Relaxed structures: Pb2ZrTiO6

In Pb2ZrTiO6, every Ti atom was replaced by Sn or Hf. Each began in the structure of Pb2ZrTiO6, and the atoms and the lattice relaxed within its symmetry.

Pb2ZrSnO6 (P4mm), unstable to distortion according to a learned potential, relaxed in PBE (VASP):
{"group": "P4mm", "cell": {"a": 4.172, "c": 8.393}, "sites": [["O", "1b", 0.5, 0.5, 0.0128], ["O", "1b", 0.5, 0.5, 0.5184], ["O", "2c", 0, 0.5, 0.2485], ["O", "2c", 0, 0.5, 0.7426], ["Pb", "1a", 0, 0, 0.0612], ["Pb", "1a", 0, 0, 0.5639], ["Sn", "1b", 0.5, 0.5, 0.7735], ["Zr", "1b", 0.5, 0.5, 0.2781]]}

Pb2ZrHfO6 (P4mm), held on the lattice of Pb2ZrTiO6, relaxed in PBE (VASP):
{"group": "P4mm", "cell": {"a": 4.002, "c": 8.908}, "sites": [["Hf", "1b", 0.5, 0.5, 0.7883], ["O", "1b", 0.5, 0.5, 0.0077], ["O", "1b", 0.5, 0.5, 0.513], ["O", "2c", 0, 0.5, 0.2394], ["O", "2c", 0, 0.5, 0.7416], ["Pb", "1a", 0, 0, 0.0623], ["Pb", "1a", 0, 0, 0.5657], ["Zr", "1b", 0.5, 0.5, 0.2912]]}
